Relaxed structures: TiMo2

In TiMo2, every Mo atom was replaced by Cr, Ni or W. Each began in the structure of TiMo2, and the atoms and the lattice relaxed within its symmetry.

TiMo2 (Fd-3m), relaxed in PBEsol (VASP):
{"group": "Fd-3m", "origin": 2, "cell": {"a": 7.34}, "sites": [["Mo", "16d", 0, 0, 0.5], ["Ti", "8a", 0.125, 0.125, 0.125]]}

TiCr2 (Fd-3m), relaxed in PBEsol (VASP):
{"group": "Fd-3m", "origin": 2, "cell": {"a": 6.774}, "sites": [["Cr", "16d", 0, 0, 0.5], ["Ti", "8a", 0.125, 0.125, 0.125]]}

TiW2 (Fd-3m), relaxed in PBEsol (VASP):
{"group": "Fd-3m", "origin": 2, "cell": {"a": 7.406}, "sites": [["Ti", "8a", 0.125, 0.125, 0.125], ["W", "16d", 0, 0, 0.5]]}

TiNi2 (Fd-3m), held on the lattice of TiMo2, spin-polarized, relaxed in PBEsol (VASP):
{"group": "Fd-3m", "origin": 2, "cell": {"a": 7.34}, "sites": [["Ni", "16d", 0, 0, 0.5], ["Ti", "8a", 0.125, 0.125, 0.125]]}
